Relaxed structures: TiTaSi4

A uniaxial stress strained TiTaSi4 along [100]. Positive strain is tensile. Indices refer to the conventional cell of the ordered crystal (F222). The atoms and the rest of the lattice relaxed, so that the only stress is the imposed one.

TiTaSi4 (F222), -0.8% uniaxial strain along [100], relaxed in PBE (VASP):
{"group": "F222", "cell": {"a": 4.779, "b": 8.345, "c": 8.635}, "sites": [["Si", "8f", 0, 0.1608, 0], ["Si", "8i", 0.25, 0.096, 0.25], ["Ta", "4b", 0, 0, 0.5], ["Ti", "4d", 0.25, 0.25, 0.75]]}

TiTaSi4 (F222), -1.6% uniaxial strain along [100], relaxed in PBE (VASP):
{"group": "F222", "cell": {"a": 4.74, "b": 8.352, "c": 8.651}, "sites": [["Si", "8f", 0, 0.1608, 0], ["Si", "8i", 0.25, 0.0962, 0.25], ["Ta", "4b", 0, 0, 0.5], ["Ti", "4d", 0.25, 0.25, 0.75]]}

TiTaSi4 (F222), -2.4% uniaxial strain along [100], relaxed in PBE (VASP):
{"group": "F222", "cell": {"a": 4.702, "b": 8.359, "c": 8.668}, "sites": [["Si", "8f", 0, 0.1608, 0], ["Si", "8i", 0.25, 0.0963, 0.25], ["Ta", "4b", 0, 0, 0.5], ["Ti", "4d", 0.25, 0.25, 0.75]]}

TiTaSi4 (F222), -2.4% uniaxial strain along [100], other dimensions held, relaxed in PBE (VASP):
{"group": "F222", "cell": {"a": 4.702, "b": 8.339, "c": 8.62}, "sites": [["Si", "8f", 0, 0.161, 0], ["Si", "8i", 0.25, 0.0961, 0.25], ["Ta", "4b", 0, 0, 0.5], ["Ti", "4d", 0.25, 0.25, 0.75]]}
